BaCaZr2O6 (Pmm2)

BaCaZr2O6 was derived from BaSrTi2O6 (Pmm2; itself made from BaTiO3 by substitution) by replacing Sr by Ca, then replacing Ti by Zr.

VASP relaxed the cell in PBEsol, with PBE PAW potentials (O, Ca_sv, Zr_sv, Ba_sv), a 520 eV cutoff, Gaussian smearing of 0.1 eV. A copy was also relaxed with the machine-learned potential MACE-MPA-0.

Computing times, on virtual CPUs of a shared server
Method | k-points | One run
PBEsol (VASP) | 8×6×5 | 5.2 min on 1 CPU
MACE-MPA-0 | n/a | under 1 s on 1 CPU
One run is the wall time to compute the 10-atom cell from scratch, at fixed geometry with those k-points, plus any analysis of its bands, orbitals and charges, which differs between methods.

A machine-learned potential finds that this structure, once disturbed, distorts and gains at least 31 meV per atom.

Property | PBEsol | MACE-MPA-0
Band gap (eV) | 3.36 | n/a
Formation energy (eV/atom) | −3.329 | −3.320
Volume per atom (Å³) | 14.36 | 15.07
Harmonic-mean electron mass (m_e) | 0.707 | n/a

In PBEsol the gap is nearly direct; the valence edge is mainly O p; the conduction edge is mainly Zr d.

At 0 K, MACE-MPA-0 finds it unstable, with imaginary vibration at the zone centre (down to 127i cm⁻¹).

data_BaCaZr2O6
_symmetry_space_group_name_H-M 'Pmm2'
_symmetry_Int_Tables_number 25
_cell_length_a 4.132
_cell_length_b 5.85
_cell_length_c 5.942
_cell_angle_alpha 90
_cell_angle_beta 90
_cell_angle_gamma 90
loop_
_atom_site_label
_atom_site_fract_x
_atom_site_fract_y
_atom_site_fract_z
O1 0.5 0.2597 0.73
O2 0 0 0.4612
O3 0.5 0.2352 0.2271
O4 0 0.5 0.0011
Zr1 0.5 0 0.5072
Zr2 0.5 0.5 0.997
Ca1 0 0 0.0762
Ba1 0 0.5 0.5028

Zr has 6 O at 2.02 to 2.16 Å.